Relaxed structures: IrCoNi2Al4

One point defect at a time was put into IrCoNi2Al4: Co-on-Ni antisite; Ir vacancy; Ni-on-Ir antisite. The perfect cell has 32 atoms. Its lattice was held, and the atoms relaxed.

IrCoNi2Al4 (R-3m), spin-polarized, relaxed in r2SCAN:
{"group": "R-3m", "cell": {"a": 4.112, "c": 20.138}, "sites": [["Al", "6c", 0, 0, 0.1224], ["Al", "6c", 0, 0, 0.3725], ["Co", "3a", 0, 0, 0], ["Ir", "3b", 0, 0, 0.5], ["Ni", "6c", 0, 0, 0.2497]]}

IrCoNi2Al4 (R-3m), spin-polarized, relaxed in PBEsol:
{"group": "R-3m", "cell": {"a": 4.095, "c": 20.078}, "sites": [["Al", "6c", 0, 0, 0.1214], ["Al", "6c", 0, 0, 0.372], ["Co", "3a", 0, 0, 0], ["Ir", "3b", 0, 0, 0.5], ["Ni", "6c", 0, 0, 0.2497]]}

IrCoNi2Al4 (R-3m), spin-polarized, relaxed in r2SCAN+rVV10:
{"group": "R-3m", "cell": {"a": 4.103, "c": 20.094}, "sites": [["Al", "6c", 0, 0, 0.1223], ["Al", "6c", 0, 0, 0.3725], ["Co", "3a", 0, 0, 0], ["Ir", "3b", 0, 0, 0.5], ["Ni", "6c", 0, 0, 0.2497]]}

A neutral Co-on-Ni antisite in IrCoNi2Al4 (R-3m), 32-atom cell, spin-polarized, relaxed in r2SCAN (doubtful: the result may have an error that comes from the set-up or the analysis):
{"group": "R3m", "cell": {"a": 8.224, "c": 20.138}, "sites": [["Al", "3a", 0, 0, 0.1224], ["Al", "3a", 0, 0, 0.3725], ["Al", "3a", 0, 0, 0.6285], ["Al", "3a", 0, 0, 0.8766], ["Al", "9b", 0.0036, 0.5018, 0.3727], ["Al", "9b", 0.1667, 0.3334, 0.9609], ["Al", "9b", 0.1667, 0.3334, 0.2111], ["Al", "9b", 0.1678, 0.3357, 0.4551], ["Co", "3a", 0, 0, 0], ["Co", "3a", 0, 0, 0.7504], ["Co", "9b", 0.0015, 0.5007, 0.9997], ["Ir", "3a", 0, 0, 0.5], ["Ir", "9b", 0.1672, 0.3344, 0.8337], ["Ni", "3a", 0, 0, 0.2497], ["Ni", "9b", 0.0001, 0.5, 0.7503], ["Ni", "9b", 0.1667, 0.3335, 0.583]]}

A neutral Co-on-Ni antisite in IrCoNi2Al4 (R-3m), 32-atom cell, spin-polarized, relaxed in PBEsol (doubtful: the result may have an error that comes from the set-up or the analysis):
{"group": "R3m", "cell": {"a": 8.19, "c": 20.078}, "sites": [["Al", "3a", 0, 0, 0.1212], ["Al", "3a", 0, 0, 0.3722], ["Al", "3a", 0, 0, 0.6285], ["Al", "3a", 0, 0, 0.8778], ["Al", "9b", 0.0007, 0.5004, 0.6281], ["Al", "9b", 0.0018, 0.5009, 0.3722], ["Al", "9b", 0.1669, 0.3338, 0.2119], ["Al", "9b", 0.1675, 0.3349, 0.4545], ["Co", "3a", 0, 0, 0.7502], ["Co", "3a", 0, 0, 0.9999], ["Co", "9b", 0, 0.5, 0], ["Ir", "3a", 0, 0, 0.5], ["Ir", "9b", 0.1668, 0.3337, 0.8335], ["Ni", "3a", 0, 0, 0.2496], ["Ni", "9b", 0.1667, 0.3335, 0.0838], ["Ni", "9b", 0.1668, 0.3336, 0.5829]]}

A neutral Co-on-Ni antisite in IrCoNi2Al4 (R-3m), 32-atom cell, spin-polarized, relaxed in r2SCAN+rVV10 (doubtful: the result may have an error that comes from the set-up or the analysis):
{"group": "R3m", "cell": {"a": 8.205, "c": 20.094}, "sites": [["Al", "3a", 0, 0, 0.1223], ["Al", "3a", 0, 0, 0.3725], ["Al", "3a", 0, 0, 0.6286], ["Al", "3a", 0, 0, 0.8766], ["Al", "9b", 0.0036, 0.5018, 0.3727], ["Al", "9b", 0.1667, 0.3334, 0.961], ["Al", "9b", 0.1667, 0.3335, 0.2112], ["Al", "9b", 0.1678, 0.3356, 0.4551], ["Co", "3a", 0, 0, 0], ["Co", "3a", 0, 0, 0.7505], ["Co", "9b", 0.0015, 0.5007, 0.9997], ["Ir", "3a", 0, 0, 0.5], ["Ir", "9b", 0.1672, 0.3344, 0.8337], ["Ni", "3a", 0, 0, 0.2497], ["Ni", "9b", 0.0001, 0.5, 0.7504], ["Ni", "9b", 0.1667, 0.3335, 0.5829]]}

A neutral Ir vacancy in IrCoNi2Al4 (R-3m), 32-atom cell, spin-polarized, relaxed in r2SCAN (doubtful: the result may have an error that comes from the set-up or the analysis):
{"group": "R-3m", "cell": {"a": 8.224, "c": 20.138}, "sites": [["Al", "6c", 0, 0, 0.1239], ["Al", "6c", 0, 0, 0.3781], ["Al", "18h", 0.0008, 0.5004, 0.1273], ["Al", "18h", 0.0112, 0.5056, 0.6238], ["Co", "3b", 0, 0, 0.5], ["Co", "9d", 0, 0.5, 0.5], ["Ir", "9e", 0, 0.5, 0], ["Ni", "6c", 0, 0, 0.2506], ["Ni", "18h", 0.0037, 0.5019, 0.2494]]}

A neutral Ir vacancy in IrCoNi2Al4 (R-3m), 32-atom cell, spin-polarized, relaxed in PBEsol (doubtful: the result may have an error that comes from the set-up or the analysis):
{"group": "R-3m", "cell": {"a": 8.19, "c": 20.078}, "sites": [["Al", "6c", 0, 0, 0.122], ["Al", "6c", 0, 0, 0.3749], ["Al", "18h", 0.0018, 0.5009, 0.3724], ["Al", "18h", 0.0114, 0.5057, 0.1231], ["Co", "3a", 0, 0, 0], ["Co", "9e", 0, 0.5, 0], ["Ir", "9d", 0, 0.5, 0.5], ["Ni", "6c", 0, 0, 0.2494], ["Ni", "18h", 0.0049, 0.5024, 0.7491]]}

A neutral Ir vacancy in IrCoNi2Al4 (R-3m), 32-atom cell, spin-polarized, relaxed in r2SCAN+rVV10 (doubtful: the result may have an error that comes from the set-up or the analysis):
{"group": "R-3m", "cell": {"a": 8.205, "c": 20.094}, "sites": [["Al", "6c", 0, 0, 0.1219], ["Al", "6c", 0, 0, 0.3762], ["Al", "18h", 0.0006, 0.5003, 0.6274], ["Al", "18h", 0.0116, 0.5058, 0.1238], ["Co", "3a", 0, 0, 0], ["Co", "9e", 0, 0.5, 0], ["Ir", "9d", 0, 0.5, 0.5], ["Ni", "6c", 0, 0, 0.2494], ["Ni", "18h", 0.0039, 0.502, 0.7494]]}

A neutral Ni-on-Ir antisite in IrCoNi2Al4 (R-3m), 32-atom cell, spin-polarized, relaxed in r2SCAN (doubtful: the result may have an error that comes from the set-up or the analysis):
{"group": "R-3m", "cell": {"a": 8.224, "c": 20.138}, "sites": [["Al", "6c", 0, 0, 0.1251], ["Al", "6c", 0, 0, 0.378], ["Al", "18h", 0.0008, 0.5004, 0.1274], ["Al", "18h", 0.0071, 0.5036, 0.6235], ["Co", "3b", 0, 0, 0.5], ["Co", "9d", 0, 0.5, 0.5], ["Ir", "9e", 0, 0.5, 0], ["Ni", "3a", 0, 0, 0], ["Ni", "6c", 0, 0, 0.2505], ["Ni", "18h", 0.0016, 0.5008, 0.25]]}

A neutral Ni-on-Ir antisite in IrCoNi2Al4 (R-3m), 32-atom cell, spin-polarized, relaxed in PBEsol (doubtful: the result may have an error that comes from the set-up or the analysis):
{"group": "R-3m", "cell": {"a": 8.19, "c": 20.078}, "sites": [["Al", "6c", 0, 0, 0.1216], ["Al", "6c", 0, 0, 0.3742], ["Al", "18h", 0.0005, 0.5003, 0.3721], ["Al", "18h", 0.0068, 0.5034, 0.1225], ["Co", "3a", 0, 0, 0], ["Co", "9e", 0, 0.5, 0], ["Ir", "9d", 0, 0.5, 0.5], ["Ni", "3b", 0, 0, 0.5], ["Ni", "6c", 0, 0, 0.2497], ["Ni", "18h", 0.0021, 0.5011, 0.7499]]}

A neutral Ni-on-Ir antisite in IrCoNi2Al4 (R-3m), 32-atom cell, spin-polarized, relaxed in r2SCAN+rVV10 (doubtful: the result may have an error that comes from the set-up or the analysis):
{"group": "R-3m", "cell": {"a": 8.205, "c": 20.094}, "sites": [["Al", "6c", 0, 0, 0.122], ["Al", "6c", 0, 0, 0.3749], ["Al", "18h", 0.0007, 0.5004, 0.6275], ["Al", "18h", 0.0072, 0.5036, 0.1234], ["Co", "3a", 0, 0, 0], ["Co", "9e", 0, 0.5, 0], ["Ir", "9d", 0, 0.5, 0.5], ["Ni", "3b", 0, 0, 0.5], ["Ni", "6c", 0, 0, 0.2495], ["Ni", "18h", 0.0016, 0.5008, 0.75]]}
